Tetragonal CaRuCuSi2 from first principles

This crystal was built from CaNiCuSi2 (I-4m2) by replacing Ni by Ru.

How was it computed?
Our DFT code relaxed the cell in r2SCAN, with our DFT code's soft PAW datasets, plane waves to 500 eV, Gaussian smearing of 0.1 eV. A copy was also relaxed with the hybrid HSE06 (our DFT code).

Computing times, on virtual CPUs of a shared AMD EPYC server
Method | k-points | One run
r2SCAN (our DFT code) | 9×9×9 | 44 s on 1 CPU
SCAN (GPAW) | 9×9×9 | not given
HSE06 (our DFT code) | 7×7×7 | 61 s on 2 CPUs
PBEsol+DMFT (w2dynamics) | 12×12×12 | not given
One run is the wall time to compute the 5-atom cell from scratch, at fixed geometry with those k-points, plus any analysis of its bands, orbitals and charges, which differs between methods. DMFT's k-points and times are for primitive cells, which can have fewer atoms, and one run covers its bands and all the iterations of its loop.

The plasma energy is the unscreened one, from the bands' slopes on the Fermi surface, which was sampled on a fine grid of its own, and not on the k-mesh. It is not the plasmon's energy, which is shifted by transitions between bands. Among metals that have been measured, Drude fits to optical data mostly come within 10% of such values for simple and noble metals. They are up to about 40% lower for transition metals and their compounds, and lower still for strongly correlated ones. The mean over directions is a root mean square. The resistivity is only the part that phonons cause in a perfect, ordered crystal, by the Boltzmann equation with harmonic phonons and no thermal expansion. In tests, half of 74 compounds measured 1.1 to 2 times r2SCAN's value, or 1.2 to 2.1 times PBEsol's, in part from their defects. A quarter measured more, carbides often several times as much, and a few about a third less than was computed. The mean over directions is the inverse of the mean conductivity, and is near a polycrystal's value. HSE06 tends to make a metal's bands too wide and its moments too large, so a GGA is often nearer to measurement.

Where are the atoms?
data_CaRuCuSi2
_symmetry_space_group_name_H-M 'I-4m2'
_symmetry_Int_Tables_number 119
_cell_length_a 4.011
_cell_length_b 4.011
_cell_length_c 10.128
_cell_angle_alpha 90
_cell_angle_beta 90
_cell_angle_gamma 90
loop_
_atom_site_label
_atom_site_fract_x
_atom_site_fract_y
_atom_site_fract_z
Si1 0 0 0.3765
Ca1 0 0 0
Ru1 0.5 0 0.25
Cu1 0 0.5 0.25

What is known of its stability?
At 0 K, r2SCAN finds no imaginary vibration in a supercell of 320 atoms.

What does the calculation predict?
Method | Formation energy (eV/atom) | Volume per atom (Å³) | Resistivity from phonons at 300 K (mean over directions), in μΩ cm | Drude plasma energy (mean over directions), in eV
r2SCAN | −0.549 | 16.30 | 22.6 | 4.27
HSE06 | −0.517 | 16.32 | n/a | n/a

It has no band gap in r2SCAN. It has none in HSE06 either. Dynamical mean-field theory (PBEsol+DMFT in w2dynamics; U = 4.7 eV and J = 0.62 eV on Ru d) describes the paramagnet at 600 K. Such results depend on U and J. The paramagnet is a Fermi liquid. It has a mass enhancement of 1.1 and no large unscreened d moment.